Relaxed structures: Y2Ni3MnGe4

In Y2Ni3MnGe4, every Y atom was replaced by Sc or Lu. Each began in the structure of Y2Ni3MnGe4, and the atoms and the lattice relaxed within its symmetry.

Y2Ni3MnGe4 (P-4m2), spin-polarized, relaxed in PBEsol (VASP):
{"group": "P-4m2", "cell": {"a": 3.986, "c": 9.89}, "sites": [["Ge", "1c", 0.5, 0.5, 0.5], ["Ge", "1d", 0, 0, 0.5], ["Ge", "2g", 0, 0.5, 0.8619], ["Mn", "1a", 0, 0, 0], ["Ni", "1b", 0.5, 0.5, 0], ["Ni", "2g", 0, 0.5, 0.6264], ["Y", "2g", 0, 0.5, 0.2558]]}

Sc2Ni3MnGe4 (P-4m2), spin-polarized, relaxed in r2SCAN (GPAW) (doubtful):
{"group": "P-4m2", "cell": {"a": 3.856, "c": 10.253}, "sites": [["Ge", "1c", 0.5, 0.5, 0.5], ["Ge", "1d", 0, 0, 0.5], ["Ge", "2g", 0, 0.5, 0.8528], ["Mn", "1a", 0, 0, 0], ["Ni", "1b", 0.5, 0.5, 0], ["Ni", "2g", 0, 0.5, 0.6313], ["Sc", "2g", 0, 0.5, 0.2534]]}

Lu2Ni3MnGe4 (P-4m2), spin-polarized, relaxed in r2SCAN (GPAW) (doubtful):
{"group": "P-4m2", "cell": {"a": 3.96, "c": 10.065}, "sites": [["Ge", "1c", 0.5, 0.5, 0.5], ["Ge", "1d", 0, 0, 0.5], ["Ge", "2g", 0, 0.5, 0.8555], ["Lu", "2g", 0, 0.5, 0.2568], ["Mn", "1a", 0, 0, 0], ["Ni", "1b", 0.5, 0.5, 0], ["Ni", "2g", 0, 0.5, 0.6263]]}

Sc2Ni3MnGe4 (P-4m2), held on the lattice of Y2Ni3MnGe4, spin-polarized, relaxed in PBEsol (VASP):
{"group": "P-4m2", "cell": {"a": 3.986, "c": 9.887}, "sites": [["Ge", "1c", 0.5, 0.5, 0.5], ["Ge", "1d", 0, 0, 0.5], ["Ge", "2g", 0, 0.5, 0.8597], ["Mn", "1a", 0, 0, 0], ["Ni", "1b", 0.5, 0.5, 0], ["Ni", "2g", 0, 0.5, 0.6276], ["Sc", "2g", 0, 0.5, 0.2544]]}

Sc2Ni3MnGe4 (P-4m2), held on the lattice of Y2Ni3MnGe4, spin-polarized, relaxed in r2SCAN (GPAW) (doubtful):
{"group": "P-4m2", "cell": {"a": 4.034, "c": 10.003}, "sites": [["Ge", "1c", 0.5, 0.5, 0.5], ["Ge", "1d", 0, 0, 0.5], ["Ge", "2g", 0, 0.5, 0.8535], ["Mn", "1a", 0, 0, 0], ["Ni", "1b", 0.5, 0.5, 0], ["Ni", "2g", 0, 0.5, 0.6232], ["Sc", "2g", 0, 0.5, 0.2582]]}
